Relaxed structures: Ge4OS3

A uniaxial stress strained Ge4OS3 along [010]. Positive strain is tensile. Indices refer to the conventional cell of the ordered crystal (Pm). The atoms and the rest of the lattice relaxed, so that the only stress is the imposed one.

Ge4OS3 (Pm), relaxed in LDA (CP2K):
{"group": "Pm", "cell": {"a": 4.265, "b": 3.456, "c": 9.778, "beta": 92.79}, "sites": [["Ge", "1a", 0.6027, 0, 0.108], ["Ge", "1a", 0.9013, 0, 0.6414], ["Ge", "1b", 0.1463, 0.5, 0.3912], ["Ge", "1b", 0.2824, 0.5, 0.8878], ["O", "1a", 0.0508, 0, 0.8298], ["S", "1a", 0.5137, 0, 0.3473], ["S", "1b", 0.522, 0.5, 0.6581], ["S", "1b", 0.9809, 0.5, 0.1364]]}

Ge4OS3 (Pm), -0.8% uniaxial strain along [010], relaxed in rev-vdW-DF2 (VASP):
{"group": "Pm", "cell": {"a": 4.458, "b": 3.485, "c": 10.203, "beta": 93.01}, "sites": [["Ge", "1a", 0.6068, 0, 0.1135], ["Ge", "1a", 0.895, 0, 0.6432], ["Ge", "1b", 0.1447, 0.5, 0.3828], ["Ge", "1b", 0.2842, 0.5, 0.882], ["O", "1a", 0.0569, 0, 0.8262], ["S", "1a", 0.5081, 0, 0.3463], ["S", "1b", 0.5255, 0.5, 0.665], ["S", "1b", 0.9789, 0.5, 0.141]]}

Ge4OS3 (Pm), -0.8% uniaxial strain along [010], relaxed in LDA (CP2K):
{"group": "Pm", "cell": {"a": 4.291, "b": 3.429, "c": 9.792, "beta": 92.87}, "sites": [["Ge", "1a", 0.6037, 0, 0.1081], ["Ge", "1a", 0.8988, 0, 0.6413], ["Ge", "1b", 0.1477, 0.5, 0.3907], ["Ge", "1b", 0.282, 0.5, 0.888], ["O", "1a", 0.0506, 0, 0.8296], ["S", "1a", 0.5143, 0, 0.3473], ["S", "1b", 0.5214, 0.5, 0.6587], ["S", "1b", 0.9814, 0.5, 0.1362]]}

Ge4OS3 (Pm), -1.6% uniaxial strain along [010], relaxed in rev-vdW-DF2 (VASP):
{"group": "Pm", "cell": {"a": 4.487, "b": 3.457, "c": 10.219, "beta": 93.05}, "sites": [["Ge", "1a", 0.6084, 0, 0.1137], ["Ge", "1a", 0.8923, 0, 0.6432], ["Ge", "1b", 0.1466, 0.5, 0.3823], ["Ge", "1b", 0.2834, 0.5, 0.8822], ["O", "1a", 0.0561, 0, 0.826], ["S", "1a", 0.5089, 0, 0.3463], ["S", "1b", 0.5247, 0.5, 0.6656], ["S", "1b", 0.9797, 0.5, 0.1408]]}

Ge4OS3 (Pm), -1.6% uniaxial strain along [010], relaxed in LDA (CP2K):
{"group": "Pm", "cell": {"a": 4.318, "b": 3.401, "c": 9.808, "beta": 92.92}, "sites": [["Ge", "1a", 0.6049, 0, 0.1084], ["Ge", "1a", 0.8964, 0, 0.6412], ["Ge", "1b", 0.149, 0.5, 0.39], ["Ge", "1b", 0.2815, 0.5, 0.8881], ["O", "1a", 0.0504, 0, 0.8294], ["S", "1a", 0.5149, 0, 0.3474], ["S", "1b", 0.5208, 0.5, 0.6594], ["S", "1b", 0.9821, 0.5, 0.136]]}

Ge4OS3 (Pm), -2.4% uniaxial strain along [010], relaxed in rev-vdW-DF2 (VASP):
{"group": "Pm", "cell": {"a": 4.514, "b": 3.429, "c": 10.238, "beta": 93.11}, "sites": [["Ge", "1a", 0.6101, 0, 0.1139], ["Ge", "1a", 0.8894, 0, 0.6432], ["Ge", "1b", 0.1487, 0.5, 0.3817], ["Ge", "1b", 0.2825, 0.5, 0.8823], ["O", "1a", 0.0549, 0, 0.8259], ["S", "1a", 0.5101, 0, 0.3462], ["S", "1b", 0.5235, 0.5, 0.6661], ["S", "1b", 0.9808, 0.5, 0.1407]]}

Ge4OS3 (Pm), -2.4% uniaxial strain along [010], relaxed in LDA (CP2K):
{"group": "Pm", "cell": {"a": 4.343, "b": 3.374, "c": 9.829, "beta": 93.0}, "sites": [["Ge", "1a", 0.6057, 0, 0.1088], ["Ge", "1a", 0.894, 0, 0.6411], ["Ge", "1b", 0.1502, 0.5, 0.3893], ["Ge", "1b", 0.2815, 0.5, 0.8882], ["O", "1a", 0.0502, 0, 0.8292], ["S", "1a", 0.5156, 0, 0.3476], ["S", "1b", 0.52, 0.5, 0.6601], ["S", "1b", 0.9828, 0.5, 0.1358]]}

Ge4OS3 (Pm), -2.4% uniaxial strain along [010], other dimensions held, relaxed in rev-vdW-DF2 (VASP):
{"group": "Pm", "cell": {"a": 4.426, "b": 3.429, "c": 10.193, "beta": 92.95}, "sites": [["Ge", "1a", 0.6074, 0, 0.1129], ["Ge", "1a", 0.8937, 0, 0.6426], ["Ge", "1b", 0.1457, 0.5, 0.3834], ["Ge", "1b", 0.2843, 0.5, 0.8832], ["O", "1a", 0.051, 0, 0.8275], ["S", "1a", 0.5135, 0, 0.3468], ["S", "1b", 0.5199, 0.5, 0.6636], ["S", "1b", 0.9846, 0.5, 0.1399]]}

Ge4OS3 (Pm), -2.4% uniaxial strain along [010], other dimensions held, relaxed in LDA (CP2K):
{"group": "Pm", "cell": {"a": 4.263, "b": 3.374, "c": 9.781, "beta": 92.81}, "sites": [["Ge", "1a", 0.6045, 0, 0.1074], ["Ge", "1a", 0.8974, 0, 0.641], ["Ge", "1b", 0.1487, 0.5, 0.391], ["Ge", "1b", 0.2822, 0.5, 0.8891], ["O", "1a", 0.0448, 0, 0.8311], ["S", "1a", 0.5196, 0, 0.3476], ["S", "1b", 0.5159, 0.5, 0.6577], ["S", "1b", 0.9869, 0.5, 0.135]]}
